NaLiIn2O4 (I-4)

This crystal was derived from NaGaO2 (I-42d) by replacing Ga by In, then replacing 50% of the Na by Li in an ordered pattern.

Our DFT code relaxed the cell in r2SCAN, with our DFT code's soft PAW datasets, plane waves to 500 eV, Gaussian smearing of 0.02 eV. That geometry also served for the hybrid HSE06 (VASP). A copy was also relaxed with PBEsol (our DFT code).

Computing times, on virtual CPUs of a shared AMD EPYC server
Method | k-points | One run
r2SCAN (our DFT code) | 7×7×7 | 54 s on 1 CPU
PBEsol (our DFT code) | 7×7×7 | 33 s on 1 CPU
r2SCAN+D3(BJ) (our DFT code) | 7×7×7 | 32 s on 1 CPU
SCAN+rVV10 (VASP) | 7×7×7 | not given
HSE06 (VASP) | 4×4×4 | not given
M05 (VASP) | 4×4×4 | not given
RPA@r2SCAN (VASP) | n/a | not given
One run is the wall time to compute the 8-atom cell from scratch, at fixed geometry with those k-points, plus any analysis of its bands, orbitals and charges, which differs between methods. The RPA's time for a cell covers about twenty starts of its program, on the primitive cell and several k-meshes, which count as one run.

Tetragonal, I-4 (No. 82), with a = 4.865 Å, c = 9.681 Å
O 8g (0.231, 0.235, 0.366)
Li 2c (0, 1/2, 1/4)
Na 2a (0, 0, 0)
In 2d (1/2, 0, 1/4), 2b (0, 0, 1/2)

Na has 4 O at 2.25 Å; Li has 4 O at 2.05 Å; In has 4 O at 2.06 to 2.07 Å.

Property | r2SCAN | HSE06 | PBEsol
Band gap (eV) | 2.05 | 3.07 | 1.57
Formation energy (eV/atom) | −1.757 | n/a | −1.598
Volume per atom (Å³) | 14.32 | n/a | 14.34
Mean static permittivity | 7.2 | n/a | 7.8
Bulk modulus (GPa) | n/a | n/a | 67
Harmonic-mean electron mass (m_e) | 0.335 | n/a | 0.306

In r2SCAN the gap is direct; the valence edge is mainly O p. M05 typically makes a semiconductor's gap 0.8 eV too wide. The hybrid M05 in the program VASP disagrees on the band gap, giving 4.11 eV.

At 0 K, r2SCAN finds no imaginary vibration at the zone centre. The RPA's numerical error is about 5 meV per atom in a crystal with a clear gap and 15 in one without, or at times three times that, so it doesn't resolve smaller differences. In RPA@r2SCAN (VASP), at the r2SCAN geometry, this crystal's formation energy from the elements is −1.781 eV/atom.